Relaxed structures: Cu2OSe

In Cu2OSe at 6 GPa, every Cu atom was replaced by Mn or Zn. Each began in the structure of Cu2OSe, and the atoms and the lattice relaxed at 6 GPa within its symmetry.

Mn2OSe (P-6m2), at 6 GPa, spin-polarized, relaxed in PBE (VASP) (doubtful):
{"group": "P-6m2", "cell": {"a": 3.634, "c": 17.023}, "sites": [["Mn", "1d", "1/3", "2/3", 0.5], ["Mn", "1e", "2/3", "1/3", 0], ["Mn", "2h", "1/3", "2/3", 0.1317], ["Mn", "2i", "2/3", "1/3", 0.3624], ["O", "1c", "1/3", "2/3", 0], ["O", "2g", 0, 0, 0.1216], ["Se", "1f", "2/3", "1/3", 0.5], ["Se", "2g", 0, 0, 0.2934]]}

Zn2OSe (P-6m2), at 6 GPa, relaxed in PBE (VASP):
{"group": "P-6m2", "cell": {"a": 3.702, "c": 17.267}, "sites": [["O", "1c", "1/3", "2/3", 0], ["O", "2g", 0, 0, 0.122], ["Se", "1f", "2/3", "1/3", 0.5], ["Se", "2g", 0, 0, 0.2923], ["Zn", "1d", "1/3", "2/3", 0.5], ["Zn", "1e", "2/3", "1/3", 0], ["Zn", "2h", "1/3", "2/3", 0.1223], ["Zn", "2i", "2/3", "1/3", 0.3429]]}
